Relaxed structures: Zn2CdHgS3Se

Biaxial strain was applied to Zn2CdHgS3Se in the (100) plane. Positive strain is tensile. Indices refer to the conventional cell of the ordered crystal (Amm2). The atoms and the rest of the lattice relaxed, so that the only stress is the imposed one.

Zn2CdHgS3Se (Amm2), relaxed in r2SCAN-L (VASP):
{"group": "Amm2", "cell": {"a": 4.0, "b": 8.068, "c": 11.639}, "sites": [["Cd", "2b", 0.5, 0, 0.0072], ["Hg", "2b", 0.5, 0, 0.4999], ["S", "2a", 0, 0, 0.3579], ["S", "4e", 0.5, 0.2496, 0.1391], ["Se", "2a", 0, 0, 0.8618], ["Zn", "4d", 0, 0.2441, 0.2475]]}

Zn2CdHgS3Se (Amm2), relaxed in ωB97X (VASP):
{"group": "Amm2", "cell": {"a": 4.028, "b": 8.082, "c": 11.516}, "sites": [["Cd", "2b", 0.5, 0, 0.0065], ["Hg", "2b", 0.5, 0, 0.4998], ["S", "2a", 0, 0, 0.3611], ["S", "4e", 0.5, 0.2499, 0.6375], ["Se", "2a", 0, 0, 0.8633], ["Zn", "4d", 0, 0.2441, 0.2471]]}

Zn2CdHgS3Se (Amm2), relaxed in LDA (SIESTA):
{"group": "Amm2", "cell": {"a": 3.944, "b": 7.942, "c": 11.419}, "sites": [["Cd", "2b", 0.5, 0, 0.007], ["Hg", "2b", 0.5, 0, 0.5005], ["S", "2a", 0, 0, 0.3615], ["S", "4e", 0.5, 0.2496, 0.1375], ["Se", "2a", 0, 0, 0.8621], ["Zn", "4d", 0, 0.2415, 0.2469]]}

Zn2CdHgS3Se (Amm2), +0.75% biaxial strain in the (100) plane, relaxed in HSE06 (our DFT code):
{"group": "Amm2", "cell": {"a": 3.994, "b": 8.144, "c": 11.654}, "sites": [["Cd", "2b", 0.5, 0, 0.007], ["Hg", "2b", 0.5, 0, 0.5012], ["S", "2a", 0, 0, 0.3611], ["S", "4e", 0.5, 0.25, 0.1364], ["Se", "2a", 0, 0, 0.8622], ["Zn", "4d", 0, 0.2436, 0.2478]]}

Zn2CdHgS3Se (Amm2), +0.75% biaxial strain in the (100) plane, relaxed in PBEsol (our DFT code):
{"group": "Amm2", "cell": {"a": 3.942, "b": 8.047, "c": 11.555}, "sites": [["Cd", "2b", 0.5, 0, 0.0073], ["Hg", "2b", 0.5, 0, 0.5013], ["S", "2a", 0, 0, 0.36], ["S", "4e", 0.5, 0.2498, 0.1373], ["Se", "2a", 0, 0, 0.8614], ["Zn", "4d", 0, 0.2431, 0.2477]]}

Zn2CdHgS3Se (Amm2), +0.75% biaxial strain in the (100) plane, relaxed in r2SCAN (our DFT code):
{"group": "Amm2", "cell": {"a": 3.968, "b": 8.099, "c": 11.668}, "sites": [["Cd", "2b", 0.5, 0, 0.0072], ["Hg", "2b", 0.5, 0, 0.5012], ["S", "2a", 0, 0, 0.3592], ["S", "4e", 0.5, 0.2497, 0.1377], ["Se", "2a", 0, 0, 0.8615], ["Zn", "4d", 0, 0.2436, 0.2478]]}

Zn2CdHgS3Se (Amm2), +0.75% biaxial strain in the (100) plane, relaxed in r2SCAN-L (VASP):
{"group": "Amm2", "cell": {"a": 3.974, "b": 8.129, "c": 11.724}, "sites": [["Cd", "2b", 0.5, 0, 0.0078], ["Hg", "2b", 0.5, 0, 0.5008], ["S", "2a", 0, 0, 0.3573], ["S", "4e", 0.5, 0.2495, 0.1384], ["Se", "2a", 0, 0, 0.8613], ["Zn", "4d", 0, 0.2441, 0.248]]}

Zn2CdHgS3Se (Amm2), +0.75% biaxial strain in the (100) plane, relaxed in ωB97X (VASP):
{"group": "Amm2", "cell": {"a": 4.003, "b": 8.142, "c": 11.599}, "sites": [["Cd", "2b", 0.5, 0, 0.0066], ["Hg", "2b", 0.5, 0, 0.5009], ["S", "2a", 0, 0, 0.361], ["S", "4e", 0.5, 0.2496, 0.1368], ["Se", "2a", 0, 0, 0.8624], ["Zn", "4d", 0, 0.2437, 0.2477]]}

Zn2CdHgS3Se (Amm2), +1.5% biaxial strain in the (100) plane, relaxed in HSE06 (our DFT code):
{"group": "Amm2", "cell": {"a": 3.969, "b": 8.204, "c": 11.74}, "sites": [["Cd", "2b", 0.5, 0, 0.0075], ["Hg", "2b", 0.5, 0, 0.502], ["S", "2a", 0, 0, 0.3607], ["S", "4e", 0.5, 0.2498, 0.1358], ["Se", "2a", 0, 0, 0.8617], ["Zn", "4d", 0, 0.2436, 0.2483]]}

Zn2CdHgS3Se (Amm2), +1.5% biaxial strain in the (100) plane, relaxed in PBEsol (our DFT code):
{"group": "Amm2", "cell": {"a": 3.916, "b": 8.107, "c": 11.641}, "sites": [["Cd", "2b", 0.5, 0, 0.0078], ["Hg", "2b", 0.5, 0, 0.5022], ["S", "2a", 0, 0, 0.3595], ["S", "4e", 0.5, 0.2496, 0.1366], ["Se", "2a", 0, 0, 0.8608], ["Zn", "4d", 0, 0.243, 0.2483]]}

Zn2CdHgS3Se (Amm2), +1.5% biaxial strain in the (100) plane, relaxed in r2SCAN (our DFT code):
{"group": "Amm2", "cell": {"a": 3.943, "b": 8.16, "c": 11.755}, "sites": [["Cd", "2b", 0.5, 0, 0.0076], ["Hg", "2b", 0.5, 0, 0.5021], ["S", "2a", 0, 0, 0.3588], ["S", "4e", 0.5, 0.2494, 0.137], ["Se", "2a", 0, 0, 0.8609], ["Zn", "4d", 0, 0.2436, 0.2483]]}

Zn2CdHgS3Se (Amm2), +1.5% biaxial strain in the (100) plane, relaxed in r2SCAN-L (VASP):
{"group": "Amm2", "cell": {"a": 3.946, "b": 8.19, "c": 11.812}, "sites": [["Cd", "2b", 0.5, 0, 0.0064], ["Hg", "2b", 0.5, 0, 0.5037], ["S", "2a", 0, 0, 0.3583], ["S", "4e", 0.5, 0.2475, 0.1377], ["Se", "2a", 0, 0, 0.8589], ["Zn", "4d", 0, 0.2416, 0.2487]]}

Zn2CdHgS3Se (Amm2), +1.5% biaxial strain in the (100) plane, relaxed in ωB97X (VASP):
{"group": "Amm2", "cell": {"a": 3.979, "b": 8.203, "c": 11.685}, "sites": [["Cd", "2b", 0.5, 0, 0.0072], ["Hg", "2b", 0.5, 0, 0.5017], ["S", "2a", 0, 0, 0.3605], ["S", "4e", 0.5, 0.2495, 0.1362], ["Se", "2a", 0, 0, 0.8619], ["Zn", "4d", 0, 0.2437, 0.2481]]}

Zn2CdHgS3Se (Amm2), +2.25% biaxial strain in the (100) plane, relaxed in HSE06 (our DFT code):
{"group": "Amm2", "cell": {"a": 3.947, "b": 8.265, "c": 11.827}, "sites": [["Cd", "2b", 0.5, 0, 0.008], ["Hg", "2b", 0.5, 0, 0.5026], ["S", "2a", 0, 0, 0.3603], ["S", "4e", 0.5, 0.2497, 0.1352], ["Se", "2a", 0, 0, 0.8613], ["Zn", "4d", 0, 0.2436, 0.2487]]}

Zn2CdHgS3Se (Amm2), +2.25% biaxial strain in the (100) plane, relaxed in PBEsol (our DFT code):
{"group": "Amm2", "cell": {"a": 3.892, "b": 8.167, "c": 11.727}, "sites": [["Cd", "2b", 0.5, 0, 0.0083], ["Hg", "2b", 0.5, 0, 0.503], ["S", "2a", 0, 0, 0.3591], ["S", "4e", 0.5, 0.2495, 0.1359], ["Se", "2a", 0, 0, 0.8603], ["Zn", "4d", 0, 0.243, 0.2487]]}

Zn2CdHgS3Se (Amm2), +2.25% biaxial strain in the (100) plane, relaxed in r2SCAN (our DFT code):
{"group": "Amm2", "cell": {"a": 3.92, "b": 8.22, "c": 11.842}, "sites": [["Cd", "2b", 0.5, 0, 0.0081], ["Hg", "2b", 0.5, 0, 0.5029], ["S", "2a", 0, 0, 0.3584], ["S", "4e", 0.5, 0.2493, 0.1364], ["Se", "2a", 0, 0, 0.8603], ["Zn", "4d", 0, 0.2435, 0.2487]]}

Zn2CdHgS3Se (Amm2), +2.25% biaxial strain in the (100) plane, relaxed in r2SCAN-L (VASP):
{"group": "Amm2", "cell": {"a": 3.921, "b": 8.25, "c": 11.899}, "sites": [["Cd", "2b", 0.5, 0, 0.0065], ["Hg", "2b", 0.5, 0, 0.5049], ["S", "2a", 0, 0, 0.3582], ["S", "4e", 0.5, 0.247, 0.137], ["Se", "2a", 0, 0, 0.8581], ["Zn", "4d", 0, 0.2411, 0.2491]]}

Zn2CdHgS3Se (Amm2), +2.25% biaxial strain in the (100) plane, relaxed in ωB97X (VASP):
{"group": "Amm2", "cell": {"a": 3.956, "b": 8.263, "c": 11.771}, "sites": [["Cd", "2b", 0.5, 0, 0.0077], ["Hg", "2b", 0.5, 0, 0.5024], ["S", "2a", 0, 0, 0.3602], ["S", "4e", 0.5, 0.2495, 0.1356], ["Se", "2a", 0, 0, 0.8615], ["Zn", "4d", 0, 0.2437, 0.2485]]}

Zn2CdHgS3Se (Amm2), +2.25% biaxial strain in the (100) plane, relaxed in LDA (SIESTA):
{"group": "Amm2", "cell": {"a": 3.856, "b": 8.121, "c": 11.676}, "sites": [["Cd", "2b", 0.5, 0, 0.0089], ["Hg", "2b", 0.5, 0, 0.5035], ["S", "2a", 0, 0, 0.3598], ["S", "4e", 0.5, 0.2493, 0.135], ["Se", "2a", 0, 0, 0.8601], ["Zn", "4d", 0, 0.2413, 0.2488]]}

Zn2CdHgS3Se (Amm2), +2.25% biaxial strain in the (100) plane, other dimensions held, relaxed in HSE06 (our DFT code):
{"group": "Amm2", "cell": {"a": 4.019, "b": 8.265, "c": 11.827}, "sites": [["Cd", "2b", 0.5, 0, 0.0071], ["Hg", "2b", 0.5, 0, 0.5016], ["S", "2a", 0, 0, 0.3611], ["S", "4e", 0.5, 0.2497, 0.136], ["Se", "2a", 0, 0, 0.8622], ["Zn", "4d", 0, 0.2437, 0.248]]}

Zn2CdHgS3Se (Amm2), +2.25% biaxial strain in the (100) plane, other dimensions held, relaxed in PBEsol (our DFT code):
{"group": "Amm2", "cell": {"a": 3.969, "b": 8.167, "c": 11.727}, "sites": [["Cd", "2b", 0.5, 0, 0.0074], ["Hg", "2b", 0.5, 0, 0.5018], ["S", "2a", 0, 0, 0.3599], ["S", "4e", 0.5, 0.2494, 0.1368], ["Se", "2a", 0, 0, 0.8614], ["Zn", "4d", 0, 0.2432, 0.248]]}

Zn2CdHgS3Se (Amm2), +2.25% biaxial strain in the (100) plane, other dimensions held, relaxed in r2SCAN (our DFT code):
{"group": "Amm2", "cell": {"a": 3.995, "b": 8.22, "c": 11.842}, "sites": [["Cd", "2b", 0.5, 0, 0.0072], ["Hg", "2b", 0.5, 0, 0.5017], ["S", "2a", 0, 0, 0.3592], ["S", "4e", 0.5, 0.2492, 0.1372], ["Se", "2a", 0, 0, 0.8614], ["Zn", "4d", 0, 0.2436, 0.248]]}

Zn2CdHgS3Se (Amm2), +2.25% biaxial strain in the (100) plane, other dimensions held, relaxed in r2SCAN-L (VASP):
{"group": "Amm2", "cell": {"a": 4.001, "b": 8.25, "c": 11.899}, "sites": [["Cd", "2b", 0.5, 0, 0.006], ["Hg", "2b", 0.5, 0, 0.5032], ["S", "2a", 0, 0, 0.3586], ["S", "4e", 0.5, 0.2473, 0.1379], ["Se", "2a", 0, 0, 0.8595], ["Zn", "4d", 0, 0.2417, 0.2484]]}

Zn2CdHgS3Se (Amm2), +2.25% biaxial strain in the (100) plane, other dimensions held, relaxed in ωB97X (VASP):
{"group": "Amm2", "cell": {"a": 4.029, "b": 8.263, "c": 11.771}, "sites": [["Cd", "2b", 0.5, 0, 0.0069], ["Hg", "2b", 0.5, 0, 0.5012], ["S", "2a", 0, 0, 0.3609], ["S", "4e", 0.5, 0.2495, 0.1364], ["Se", "2a", 0, 0, 0.8625], ["Zn", "4d", 0, 0.2439, 0.2479]]}
